Relaxed structures: IrCo4Ag3

In IrCo4Ag3, every Co atom was replaced by Ni, Ru or Pt. Each began in the structure of IrCo4Ag3, and the atoms and the lattice relaxed within its symmetry.

IrRu4Ag3 (P3m1), held on the lattice of IrCo4Ag3, relaxed in PBEsol (VASP):
{"group": "P3m1", "cell": {"a": 2.665, "c": 17.318}, "sites": [["Ag", "1b", "1/3", "2/3", 0.8137], ["Ag", "1c", "2/3", "1/3", 0.6825], ["Ag", "1c", "2/3", "1/3", 0.9452], ["Ir", "1b", "1/3", "2/3", 0.5501], ["Ru", "1b", "1/3", "2/3", 0.0758], ["Ru", "1b", "1/3", "2/3", 0.3111], ["Ru", "1c", "2/3", "1/3", 0.1916], ["Ru", "1c", "2/3", "1/3", 0.43]]}
